Relaxed structures: Zn3SeTe2

In Zn3SeTe2, every Zn atom was replaced by Cd or Hg. Each began in the structure of Zn3SeTe2, and the atoms and the lattice relaxed within its symmetry.

Zn3SeTe2 (Pmm2), relaxed in PBEsol (our DFT code):
{"group": "Pmm2", "cell": {"a": 4.196, "b": 12.592, "c": 5.901}, "sites": [["Se", "2g", 0, 0.3383, 0.2496], ["Te", "1a", 0, 0, 0.2515], ["Te", "1d", 0.5, 0.5, 0.7515], ["Te", "2h", 0.5, 0.1728, 0.7496], ["Zn", "1b", 0, 0.5, 0.4872], ["Zn", "1c", 0.5, 0, 0.9904], ["Zn", "2g", 0, 0.1782, 0.488], ["Zn", "2h", 0.5, 0.3357, 0.0225]]}

Zn3SeTe2 (Pmm2), relaxed in rev-vdW-DF2 (CP2K):
{"group": "Pmm2", "cell": {"a": 4.278, "b": 12.853, "c": 5.989}, "sites": [["Se", "2g", 0, 0.3383, 0.2484], ["Te", "1a", 0, 0, 0.255], ["Te", "1d", 0.5, 0.5, 0.7493], ["Te", "2h", 0.5, 0.1724, 0.7508], ["Zn", "1b", 0, 0.5, 0.4841], ["Zn", "1c", 0.5, 0, 0.9947], ["Zn", "2g", 0, 0.1793, 0.4897], ["Zn", "2h", 0.5, 0.3359, 0.0196]]}

Cd3SeTe2 (Pmm2), relaxed in r2SCAN (our DFT code):
{"group": "Pmm2", "cell": {"a": 4.543, "b": 13.638, "c": 6.394}, "sites": [["Cd", "1b", 0, 0.5, 0.4888], ["Cd", "1c", 0.5, 0, 0.99], ["Cd", "2g", 0, 0.1773, 0.4878], ["Cd", "2h", 0.5, 0.3357, 0.0223], ["Se", "2g", 0, 0.3383, 0.2493], ["Te", "1a", 0, 0, 0.2517], ["Te", "1d", 0.5, 0.5, 0.7519], ["Te", "2h", 0.5, 0.173, 0.7494]]}

Cd3SeTe2 (Pmm2), relaxed in PBEsol (our DFT code):
{"group": "Pmm2", "cell": {"a": 4.499, "b": 13.504, "c": 6.332}, "sites": [["Cd", "1b", 0, 0.5, 0.489], ["Cd", "1c", 0.5, 0, 0.9902], ["Cd", "2g", 0, 0.1771, 0.4879], ["Cd", "2h", 0.5, 0.3356, 0.022], ["Se", "2g", 0, 0.3382, 0.2493], ["Te", "1a", 0, 0, 0.2518], ["Te", "1d", 0.5, 0.5, 0.7519], ["Te", "2h", 0.5, 0.1728, 0.7494]]}

Cd3SeTe2 (Pmm2), relaxed in rev-vdW-DF2 (CP2K):
{"group": "Pmm2", "cell": {"a": 4.584, "b": 13.756, "c": 6.442}, "sites": [["Cd", "1b", 0, 0.5, 0.49], ["Cd", "1c", 0.5, 0, 0.9901], ["Cd", "2g", 0, 0.177, 0.4879], ["Cd", "2h", 0.5, 0.3355, 0.0215], ["Se", "2g", 0, 0.3383, 0.2494], ["Te", "1a", 0, 0, 0.2516], ["Te", "1d", 0.5, 0.5, 0.7523], ["Te", "2h", 0.5, 0.1728, 0.7492]]}

Hg3SeTe2 (Pmm2), relaxed in r2SCAN (our DFT code):
{"group": "Pmm2", "cell": {"a": 4.56, "b": 13.703, "c": 6.424}, "sites": [["Hg", "1b", 0, 0.5, 0.4934], ["Hg", "1c", 0.5, 0, 0.988], ["Hg", "2g", 0, 0.1759, 0.4876], ["Hg", "2h", 0.5, 0.335, 0.0206], ["Se", "2g", 0, 0.338, 0.2504], ["Te", "1a", 0, 0, 0.2501], ["Te", "1d", 0.5, 0.5, 0.7533], ["Te", "2h", 0.5, 0.1724, 0.749]]}

Hg3SeTe2 (Pmm2), relaxed in PBEsol (our DFT code):
{"group": "Pmm2", "cell": {"a": 4.519, "b": 13.579, "c": 6.363}, "sites": [["Hg", "1b", 0, 0.5, 0.4926], ["Hg", "1c", 0.5, 0, 0.9887], ["Hg", "2g", 0, 0.1758, 0.488], ["Hg", "2h", 0.5, 0.3351, 0.0203], ["Se", "2g", 0, 0.3379, 0.2503], ["Te", "1a", 0, 0, 0.2504], ["Te", "1d", 0.5, 0.5, 0.7529], ["Te", "2h", 0.5, 0.1723, 0.7491]]}

Hg3SeTe2 (Pmm2), relaxed in rev-vdW-DF2 (CP2K):
{"group": "Pmm2", "cell": {"a": 4.623, "b": 13.887, "c": 6.501}, "sites": [["Hg", "1b", 0, 0.5, 0.492], ["Hg", "1c", 0.5, 0, 0.9895], ["Hg", "2g", 0, 0.1767, 0.4876], ["Hg", "2h", 0.5, 0.3353, 0.0208], ["Se", "2g", 0, 0.3382, 0.2496], ["Te", "1a", 0, 0, 0.2515], ["Te", "1d", 0.5, 0.5, 0.7527], ["Te", "2h", 0.5, 0.1724, 0.7492]]}
